Relaxed structures: Fe

In pure Fe, every Fe atom was replaced by Mn or Ru. Each began in the structure of Fe, and the atoms and the lattice relaxed within its symmetry.

Fe (Im-3m), spin-polarized, relaxed in rev-vdW-DF2 (VASP):
{"group": "Im-3m", "cell": {"a": 2.808}, "sites": [["Fe", "2a", 0, 0, 0]]}

Mn (Im-3m), spin-polarized, unstable to distortion according to a learned potential, relaxed in PBEsol (Quantum ESPRESSO):
{"group": "Im-3m", "cell": {"a": 2.758}, "sites": [["Mn", "2a", 0, 0, 0]]}

Mn (Im-3m), spin-polarized, unstable to distortion according to a learned potential, relaxed in rev-vdW-DF2 (VASP):
{"group": "Im-3m", "cell": {"a": 2.772}, "sites": [["Mn", "2a", 0, 0, 0]]}

Mn (Im-3m), spin-polarized, unstable to distortion according to a learned potential, relaxed in r2SCAN (VASP):
{"group": "Im-3m", "cell": {"a": 2.784}, "sites": [["Mn", "2a", 0, 0, 0]]}

Ru (Im-3m), unstable to distortion according to a learned potential, relaxed in rev-vdW-DF2 (VASP):
{"group": "Im-3m", "cell": {"a": 3.032}, "sites": [["Ru", "2a", 0, 0, 0]]}
